Relaxed structures: TiPtSTe3

Sheets with different numbers of (100) layers were taken from layered TiPtSTe3, stacked as in the bulk. Indices refer to the conventional cell of the ordered crystal (Pm). Each sheet stands free in vacuum, and its atoms and in-plane lattice relaxed.

A sheet of TiPtSTe3 (Pm), 1 layer, relaxed in PBE+D3(BJ) (VASP):
6
Lattice="3.6754 0 0 0 6.2093 0 0 0 16.3645" pbc="T T F"
S 1.838 1.105 6.45
Te 0 4.187 6.571
Ti 0 1.659 7.838
Pt 1.838 5.425 8.081
Te 1.838 3.097 9.481
Te 0 0.051 9.928

A sheet of TiPtSTe3 (Pm), 2 layers, relaxed in PBE+D3(BJ) (VASP):
12
Lattice="3.7087 0 0 0 6.2139 0 0 0 22.2993" pbc="T T F"
S 1.854 1.102 6.365
Te 0 4.176 6.468
Ti 0 1.642 7.746
Pt 1.854 5.411 7.963
Te 1.854 3.091 9.374
Te 0 6.205 9.784
S 1.854 0.718 12.505
Te 0 3.757 12.628
Ti 0 1.236 13.897
Pt 1.854 5.002 14.11
Te 1.854 2.667 15.505
Te 0 5.824 15.96
